Hexagonal Au2AgSn3 from first principles

This crystal was modelled from Au2CuSn3 (P-6m2; itself made from AuSn by substitution) by replacing Cu by Ag.

r2SCAN: meta-GGA DFT (VASP), gave the structure
PBEsol: plane-wave DFT (GPAW), relaxed for itself
MACE-MPA-0: machine-learned potential, relaxed for itself

Computing times, on virtual CPUs of a shared server
Method | k-points | One run
r2SCAN (VASP) | 9×9×2 | not given
r2SCAN (GPAW) | 9×9×2 | 5.8 min on 8 CPUs
PBEsol (GPAW) | 9×9×2 | 2.1 min on 8 CPUs
LAK (VASP) | 9×9×2 | not given
MACE-MPA-0 | n/a | under 1 s on 1 CPU
One run is the wall time to compute the 12-atom cell from scratch, at fixed geometry with those k-points, plus any analysis of its bands, orbitals and charges, which differs between methods.

The density of states is a broadened average over interpolated bands, and can be 20% or more from the value at the Fermi level itself.

Property | Method and value
Formation energy (eV/atom) | r2SCAN gives −0.069, PBEsol gives −0.159, MACE-MPA-0 gives −0.119
Volume per atom (Å³) | r2SCAN gives 23.01, PBEsol gives 22.46, MACE-MPA-0 gives 23.95
Bulk modulus (GPa) | MACE-MPA-0 gives 63
Density of states within 0.4 eV of E_F (states/eV per atom) | r2SCAN gives 0.33, PBEsol gives 0.34

It has no band gap in r2SCAN.

At 0 K, MACE-MPA-0 finds no imaginary vibration in a supercell of 48 atoms.

The crystal is hexagonal (P-6m2). Its primitive cell in POSCAR format:
Au2AgSn3
1.0
4.3622 0 0
-2.1811 3.7778 0
0 0 16.7567
Ag Sn Au
2 6 4
Direct
0 0 0.0825
0 0 0.9175
0.6667 0.3333 0.1702
0.3333 0.6667 0
0.6667 0.3333 0.5
0.3333 0.6667 0.3333
0.6667 0.3333 0.8298
0.3333 0.6667 0.6667
0 0 0.4166
0 0 0.249
0 0 0.751
0 0 0.5834